Relaxed structures: BeZnO2

One point defect at a time was put into BeZnO2: O vacancy; Zn vacancy. The perfect cell has 32 atoms. Its lattice was held, and the atoms relaxed.

BeZnO2 (I-42d), relaxed in PBE (Quantum ESPRESSO):
{"group": "I-42d", "cell": {"a": 4.301, "c": 8.017}, "sites": [["Be", "4a", 0, 0, 0], ["O", "8d", 0.1861, 0.75, 0.125], ["Zn", "4b", 0, 0, 0.5]]}

A neutral O vacancy in BeZnO2 (I-42d), 32-atom cell, relaxed in PBE (Quantum ESPRESSO):
{"group": "C2", "cell": {"a": 8.603, "b": 8.603, "c": 9.098, "beta": 118.22}, "sites": [["Be", "4c", 0.0579, 0.5618, 0.3729], ["Be", "4c", 0.0634, 0.0591, 0.3772], ["Be", "4c", 0.0643, 0.8106, 0.8765], ["Be", "4c", 0.0753, 0.3229, 0.8536], ["O", "2a", 0, 0.7169, 0], ["O", "2b", 0, 0.4679, 0.5], ["O", "2b", 0, 0.9648, 0.5], ["O", "4c", 0.0895, 0.9359, 0.2505], ["O", "4c", 0.092, 0.434, 0.2492], ["O", "4c", 0.0957, 0.1869, 0.7436], ["O", "4c", 0.1016, 0.6819, 0.7569], ["O", "4c", 0.2473, 0.6525, 0.4985], ["O", "4c", 0.2475, 0.4023, 0.9965], ["Zn", "4c", 0.1528, 0.0846, 0.1035], ["Zn", "4c", 0.1867, 0.5593, 0.1205], ["Zn", "4c", 0.1872, 0.8077, 0.6271], ["Zn", "4c", 0.1938, 0.3159, 0.622]]}

A neutral Zn vacancy in BeZnO2 (I-42d), 32-atom cell, spin-polarized, relaxed in PBE (Quantum ESPRESSO):
{"group": "I-4", "cell": {"a": 6.083, "c": 16.034}, "sites": [["Be", "4e", 0, 0, 0.2505], ["Be", "4f", 0, 0.5, 0.5048], ["Be", "8g", 0.2435, 0.2469, 0.1265], ["O", "8g", 0.0262, 0.2163, 0.1885], ["O", "8g", 0.0317, 0.7198, 0.9362], ["O", "8g", 0.0344, 0.2182, 0.6866], ["O", "8g", 0.0347, 0.69, 0.4333], ["Zn", "2a", 0, 0, 0], ["Zn", "2c", 0, 0.5, 0.25], ["Zn", "2d", 0, 0.5, 0.75], ["Zn", "8g", 0.2431, 0.2439, 0.3775]]}
